Computed properties of Ba3CaTaNbO9 (P3m1)

This crystal was derived from Ba3SrTa2O9 (P-3m1) by replacing Sr by Ca, then replacing 50% of the Ta by Nb in an ordered pattern.

r2SCAN: meta-GGA DFT (our DFT code), gave the structure
HSE06: hybrid DFT (Quantum ESPRESSO), at the r2SCAN geometry
PBEsol: plane-wave DFT (our DFT code), relaxed for itself

Computing times, on virtual CPUs of a shared AMD EPYC server
Method | k-points | One run
r2SCAN (our DFT code) | 5×5×4 | 69 s on 1 CPU
PBEsol (our DFT code) | 5×5×4 | 46 s on 1 CPU
r2SCAN+D3(BJ) (our DFT code) | 5×5×4 | 39 s on 1 CPU
mTASK (VASP) | 5×5×4 | not given
HSE06 (Quantum ESPRESSO) | 3×3×2 | not given
B3LYP+SOC (our DFT code) | 3×3×2 | 4.4 min on 2 CPUs
One run is the wall time to compute the 15-atom cell from scratch, at fixed geometry with those k-points, plus any analysis of its bands, orbitals and charges, which differs between methods.

A static permittivity above about 25 can be sensitive to the pseudopotentials for Ba and Ta. Programs then differ by 10 to 40%, and two that agree can share an error.

Method | Band gap (eV) | Formation energy (eV/atom) | Volume per atom (Å³) | Mean static permittivity
r2SCAN | 3.53 | −3.297 | 14.73 | 55.1
HSE06 | 4.37 | n/a | n/a | n/a
PBEsol | 3.05 | −3.097 | 14.47 | 93.6

In r2SCAN the gap is indirect; the valence edge is mainly O p; the conduction edge is mainly Nb d and Ta d.

At 0 K, r2SCAN finds no imaginary vibration at the zone centre, though PBEsol finds it unstable, with imaginary vibration at the zone centre (down to 27i cm⁻¹).

The crystal is trigonal (P3m1). Its primitive cell in extended XYZ format, in Å:
15
Lattice="5.9112 0 0 -2.9556 5.1193 0 0 0 7.3005" pbc="T T T"
O 2.956 0.008 0.007
O 4.427 2.556 0.007
O 1.484 2.556 0.007
O -1.387 4.213 5.021
O 4.34 0.907 2.293
O 0 1.812 5.021
O 2.956 3.305 2.293
O 1.387 4.213 5.021
O 1.572 0.907 2.293
Ca 0 0 3.64
Ba 0 0 0.008
Ba 0 3.413 2.39
Ba 2.956 1.706 4.876
Nb 0 3.413 6.052
Ta 2.956 1.706 1.226